Relaxed structures: RbCuC2

In RbCuC2, a fraction x of the Cu atoms was replaced by Au. Every composition used one cell of 8 atoms with 2 of these sites, and the atoms and the lattice relaxed.

RbCuC2 (P42/mmc), relaxed in PBEsol (Quantum ESPRESSO) (doubtful: two programs disagree under PBEsol):
{"group": "P4_2/mmc", "cell": {"a": 4.883, "c": 8.147}, "sites": [["C", "4k", 0.1285, 0.5, 0.5], ["Cu", "2b", 0.5, 0.5, 0], ["Rb", "2e", 0, 0, 0.25]]}

RbCuC2 (P42/mmc), relaxed in AM05 (VASP):
{"group": "P4_2/mmc", "cell": {"a": 4.898, "c": 8.531}, "sites": [["C", "4k", 0.1281, 0.5, 0.5], ["Cu", "2b", 0.5, 0.5, 0], ["Rb", "2e", 0, 0, 0.25]]}

RbCuC2 (P42/mmc), relaxed in MS2 (GPAW):
{"group": "P4_2/mmc", "cell": {"a": 4.921, "c": 8.339}, "sites": [["C", "4k", 0.1266, 0.5, 0.5], ["Cu", "2b", 0.5, 0.5, 0], ["Rb", "2e", 0, 0, 0.25]]}

RbCuC2 (P42/mmc), relaxed in MS1 (VASP):
{"group": "P4_2/mmc", "cell": {"a": 4.929, "c": 8.567}, "sites": [["C", "4k", 0.1265, 0.5, 0.5], ["Cu", "2b", 0.5, 0.5, 0], ["Rb", "2e", 0, 0, 0.25]]}

RbCuC2 (P42/mmc), relaxed in WC (SIESTA):
{"group": "P4_2/mmc", "cell": {"a": 4.914, "c": 8.045}, "sites": [["C", "4k", 0.1303, 0.5, 0.5], ["Cu", "2b", 0.5, 0.5, 0], ["Rb", "2e", 0, 0, 0.25]]}

Rb2CuAuC4 (Pmmm), relaxed in AM05 (VASP):
{"group": "Pmmm", "cell": {"a": 4.898, "b": 5.154, "c": 8.467}, "sites": [["Au", "1f", 0.5, 0.5, 0], ["C", "2l", 0.1282, 0.5, 0.5], ["C", "2o", 0.5, 0.1211, 0], ["Cu", "1h", 0.5, 0.5, 0.5], ["Rb", "2q", 0, 0, 0.2536]]}

Rb2CuAuC4 (Pmmm), relaxed in MS2 (GPAW):
{"group": "Pmmm", "cell": {"a": 4.922, "b": 5.201, "c": 8.187}, "sites": [["Au", "1f", 0.5, 0.5, 0], ["C", "2l", 0.1266, 0.5, 0.5], ["C", "2o", 0.5, 0.1189, 0], ["Cu", "1h", 0.5, 0.5, 0.5], ["Rb", "2q", 0, 0, 0.2541]]}

Rb2CuAuC4 (Pmmm), relaxed in MS1 (VASP):
{"group": "Pmmm", "cell": {"a": 4.928, "b": 5.149, "c": 8.502}, "sites": [["Au", "1f", 0.5, 0.5, 0], ["C", "2l", 0.1265, 0.5, 0.5], ["C", "2o", 0.5, 0.1204, 0], ["Cu", "1h", 0.5, 0.5, 0.5], ["Rb", "2q", 0, 0, 0.2533]]}

Rb2CuAuC4 (Pmmm), relaxed in WC (SIESTA):
{"group": "Pmmm", "cell": {"a": 4.915, "b": 5.194, "c": 7.91}, "sites": [["Au", "1f", 0.5, 0.5, 0], ["C", "2l", 0.1303, 0.5, 0.5], ["C", "2o", 0.5, 0.1225, 0], ["Cu", "1h", 0.5, 0.5, 0.5], ["Rb", "2q", 0, 0, 0.2549]]}

RbAuC2 (P42/mmc), relaxed in AM05 (VASP):
{"group": "P4_2/mmc", "cell": {"a": 5.155, "c": 8.416}, "sites": [["Au", "2b", 0.5, 0.5, 0], ["C", "4k", 0.1211, 0.5, 0.5], ["Rb", "2e", 0, 0, 0.25]]}

RbAuC2 (P42/mmc), relaxed in MS2 (GPAW):
{"group": "P4_2/mmc", "cell": {"a": 5.202, "c": 8.036}, "sites": [["Au", "2b", 0.5, 0.5, 0], ["C", "4k", 0.1189, 0.5, 0.5], ["Rb", "2e", 0, 0, 0.25]]}

RbAuC2 (P42/mmc), relaxed in MS1 (VASP):
{"group": "P4_2/mmc", "cell": {"a": 5.15, "c": 8.442}, "sites": [["Au", "2b", 0.5, 0.5, 0], ["C", "4k", 0.1204, 0.5, 0.5], ["Rb", "2e", 0, 0, 0.25]]}

RbAuC2 (P42/mmc), relaxed in WC (SIESTA):
{"group": "P4_2/mmc", "cell": {"a": 5.195, "c": 7.818}, "sites": [["Au", "2b", 0.5, 0.5, 0], ["C", "4k", 0.1226, 0.5, 0.5], ["Rb", "2e", 0, 0, 0.25]]}
